Relaxed structures: Ti8CN3

Biaxial strain was applied to Ti8CN3 in the (001) plane. Positive strain is tensile. Indices refer to the conventional cell of the ordered crystal (C222). On the tetragonal axes of the simpler crystal in which C and N aren't told apart, (001) is of the type {110}. The atoms and the rest of the lattice relaxed, so that the only stress is the imposed one.

Ti8CN3 (C222), relaxed in r2SCAN (VASP):
{"group": "C222", "cell": {"a": 5.884, "b": 8.889, "c": 5.878}, "sites": [["C", "2c", 0, 0.5, 0.5], ["N", "2a", 0, 0, 0], ["N", "4k", 0.25, 0.25, 0.7506], ["Ti", "4g", 0, 0.2319, 0], ["Ti", "4h", 0, 0.2663, 0.5], ["Ti", "8l", 0.2498, 0.0182, 0.751]]}

Ti8CN3 (C222), relaxed in LDA (SIESTA):
{"group": "C222", "cell": {"a": 5.811, "b": 8.732, "c": 5.808}, "sites": [["C", "2c", 0, 0.5, 0.5], ["N", "2a", 0, 0, 0], ["N", "4k", 0.25, 0.25, 0.7504], ["Ti", "4g", 0, 0.2324, 0], ["Ti", "4h", 0, 0.2653, 0.5], ["Ti", "8l", 0.2496, 0.0177, 0.7513]]}

Ti8CN3 (C222), +1.2% biaxial strain in the (001) plane, relaxed in r2SCAN (VASP):
{"group": "C222", "cell": {"a": 5.954, "b": 8.996, "c": 5.827}, "sites": [["C", "2c", 0, 0.5, 0.5], ["N", "2a", 0, 0, 0], ["N", "4k", 0.25, 0.25, 0.7506], ["Ti", "4g", 0, 0.2306, 0], ["Ti", "4h", 0, 0.2677, 0.5], ["Ti", "8l", 0.2496, 0.0195, 0.7509]]}

Ti8CN3 (C222), +1.2% biaxial strain in the (001) plane, relaxed in PBEsol (VASP):
{"group": "C222", "cell": {"a": 5.915, "b": 8.9, "c": 5.788}, "sites": [["C", "2c", 0, 0.5, 0.5], ["N", "2a", 0, 0, 0], ["N", "4k", 0.25, 0.25, 0.7504], ["Ti", "4g", 0, 0.2305, 0], ["Ti", "4h", 0, 0.2673, 0.5], ["Ti", "8l", 0.2495, 0.0196, 0.7511]]}

Ti8CN3 (C222), +1.2% biaxial strain in the (001) plane, relaxed in LDA (SIESTA):
{"group": "C222", "cell": {"a": 5.881, "b": 8.837, "c": 5.753}, "sites": [["C", "2c", 0, 0.5, 0.5], ["N", "2a", 0, 0, 0], ["N", "4k", 0.25, 0.25, 0.7504], ["Ti", "4g", 0, 0.2311, 0], ["Ti", "4h", 0, 0.2668, 0.5], ["Ti", "8l", 0.2495, 0.019, 0.7512]]}

Ti8CN3 (C222), +2.4% biaxial strain in the (001) plane, relaxed in r2SCAN (VASP):
{"group": "C222", "cell": {"a": 6.025, "b": 9.103, "c": 5.778}, "sites": [["C", "2c", 0, 0.5, 0.5], ["N", "2a", 0, 0, 0], ["N", "4k", 0.25, 0.25, 0.7505], ["Ti", "4g", 0, 0.2292, 0], ["Ti", "4h", 0, 0.2692, 0.5], ["Ti", "8l", 0.2495, 0.0209, 0.7508]]}

Ti8CN3 (C222), +2.4% biaxial strain in the (001) plane, relaxed in PBEsol (VASP):
{"group": "C222", "cell": {"a": 5.986, "b": 9.006, "c": 5.738}, "sites": [["C", "2c", 0, 0.5, 0.5], ["N", "2a", 0, 0, 0], ["N", "4k", 0.25, 0.25, 0.7504], ["Ti", "4g", 0, 0.2292, 0], ["Ti", "4h", 0, 0.2688, 0.5], ["Ti", "8l", 0.2493, 0.021, 0.751]]}

Ti8CN3 (C222), +2.4% biaxial strain in the (001) plane, relaxed in LDA (SIESTA):
{"group": "C222", "cell": {"a": 5.951, "b": 8.941, "c": 5.701}, "sites": [["C", "2c", 0, 0.5, 0.5], ["N", "2a", 0, 0, 0], ["N", "4k", 0.25, 0.25, 0.7504], ["Ti", "4g", 0, 0.2298, 0], ["Ti", "4h", 0, 0.2682, 0.5], ["Ti", "8l", 0.2493, 0.0204, 0.751]]}

Ti8CN3 (C222), +3.6% biaxial strain in the (001) plane, relaxed in r2SCAN (VASP):
{"group": "C222", "cell": {"a": 6.095, "b": 9.209, "c": 5.73}, "sites": [["C", "2c", 0, 0.5, 0.5], ["N", "2a", 0, 0, 0], ["N", "4k", 0.25, 0.25, 0.7505], ["Ti", "4g", 0, 0.228, 0], ["Ti", "4h", 0, 0.2706, 0.5], ["Ti", "8l", 0.2493, 0.0222, 0.7507]]}

Ti8CN3 (C222), +3.6% biaxial strain in the (001) plane, relaxed in PBEsol (VASP):
{"group": "C222", "cell": {"a": 6.056, "b": 9.111, "c": 5.689}, "sites": [["C", "2c", 0, 0.5, 0.5], ["N", "2a", 0, 0, 0], ["N", "4k", 0.25, 0.25, 0.7504], ["Ti", "4g", 0, 0.2279, 0], ["Ti", "4h", 0, 0.2702, 0.5], ["Ti", "8l", 0.2491, 0.0223, 0.7509]]}

Ti8CN3 (C222), +3.6% biaxial strain in the (001) plane, relaxed in LDA (SIESTA):
{"group": "C222", "cell": {"a": 6.021, "b": 9.046, "c": 5.652}, "sites": [["C", "2c", 0, 0.5, 0.5], ["N", "2a", 0, 0, 0], ["N", "4k", 0.25, 0.25, 0.7504], ["Ti", "4g", 0, 0.2284, 0], ["Ti", "4h", 0, 0.2697, 0.5], ["Ti", "8l", 0.2491, 0.0218, 0.7509]]}

Ti8CN3 (C222), +3.6% biaxial strain in the (001) plane, other dimensions held, relaxed in r2SCAN (VASP):
{"group": "C222", "cell": {"a": 6.095, "b": 9.209, "c": 5.879}, "sites": [["C", "2c", 0, 0.5, 0.5], ["N", "2a", 0, 0, 0], ["N", "4k", 0.25, 0.25, 0.7506], ["Ti", "4g", 0, 0.2275, 0], ["Ti", "4h", 0, 0.2707, 0.5], ["Ti", "8l", 0.2496, 0.0225, 0.7507]]}

Ti8CN3 (C222), +3.6% biaxial strain in the (001) plane, other dimensions held, relaxed in PBEsol (VASP):
{"group": "C222", "cell": {"a": 6.056, "b": 9.111, "c": 5.842}, "sites": [["C", "2c", 0, 0.5, 0.5], ["N", "2a", 0, 0, 0], ["N", "4k", 0.25, 0.25, 0.7505], ["Ti", "4g", 0, 0.2274, 0], ["Ti", "4h", 0, 0.2703, 0.5], ["Ti", "8l", 0.2495, 0.0226, 0.7509]]}

Ti8CN3 (C222), +3.6% biaxial strain in the (001) plane, other dimensions held, relaxed in LDA (SIESTA):
{"group": "C222", "cell": {"a": 6.021, "b": 9.046, "c": 5.808}, "sites": [["C", "2c", 0, 0.5, 0.5], ["N", "2a", 0, 0, 0], ["N", "4k", 0.25, 0.25, 0.7505], ["Ti", "4g", 0, 0.228, 0], ["Ti", "4h", 0, 0.2697, 0.5], ["Ti", "8l", 0.2494, 0.0221, 0.751]]}
